Mo2WTiSi4 (Pmm2)

This crystal was built from Nb2WTiSi4 (Pmm2; itself made from TiSi by substitution) by replacing Nb by Mo.

r2SCAN: meta-GGA DFT (our DFT code), gave the structure
HSE06: hybrid DFT (our DFT code), relaxed for itself
PBEsol: plane-wave DFT (our DFT code), relaxed for itself
MACE-MPA-0: machine-learned potential, relaxed for itself

Computing times, on virtual CPUs of a shared AMD EPYC server
Method | k-points | One run
r2SCAN (our DFT code) | 12×5×8 | 2.1 min on 1 CPU
r2SCAN (VASP) | 12×5×8 | not given
PBEsol (our DFT code) | 12×5×8 | 72 s on 1 CPU
r2SCAN+SOC (our DFT code) | 12×5×8 | 2.4 min on 2 CPUs
HSE06 (our DFT code) | 10×4×7 | 1.8 min on 4 CPUs
HSE12 (our DFT code) | 10×4×7 | 2.3 min on 4 CPUs
MACE-MPA-0 | n/a | under 1 s on 1 CPU
One run is the wall time to compute the 8-atom cell from scratch, at fixed geometry with those k-points, plus any analysis of its bands, orbitals and charges, which differs between methods.

HSE06 tends to make a metal's bands too wide and its moments too large, so a GGA is often nearer to measurement. The density of states is a broadened average over interpolated bands, and can be 20% or more from the value at the Fermi level itself.

Formation energy (eV/atom): r2SCAN gives −0.224, HSE06 gives −0.262, PBEsol gives −0.334, MACE-MPA-0 gives −0.268
Volume per atom (Å³): r2SCAN gives 14.78, HSE06 gives 14.62, PBEsol gives 14.46, MACE-MPA-0 gives 15.17
Bulk modulus (GPa): PBEsol gives 198, MACE-MPA-0 gives 166
Density of states at E_F (states/eV per atom): r2SCAN gives 0.45, HSE06 gives 0.34, PBEsol gives 0.47
Shear modulus (GPa): PBEsol gives 78, MACE-MPA-0 gives 71
Debye temperature from elasticity (K): PBEsol gives 436, MACE-MPA-0 gives 420
Highest phonon at Γ (cm⁻¹): PBEsol gives 435, MACE-MPA-0 gives 348

It has no band gap in r2SCAN, and the states at the Fermi level are mainly Mo d and Ti d. It has none in HSE06 or HSE12 either.

At 0 K, PBEsol finds an imaginary vibration in a supercell of 192 atoms, which may only come from too few k-points.

The crystal is orthorhombic (Pmm2). Its primitive cell in extended XYZ format, in Å:
8
Lattice="3.113 0 0 0 7.4035 0 0 0 5.1299" pbc="T T T"
Si 0 5.554 3.221
Si 0 1.85 3.221
Si 1.557 1.901 0.667
Si 1.557 5.502 0.667
Ti 0 0 5.005
Mo 1.557 3.702 2.423
Mo 1.557 0 2.422
W 0 3.702 4.975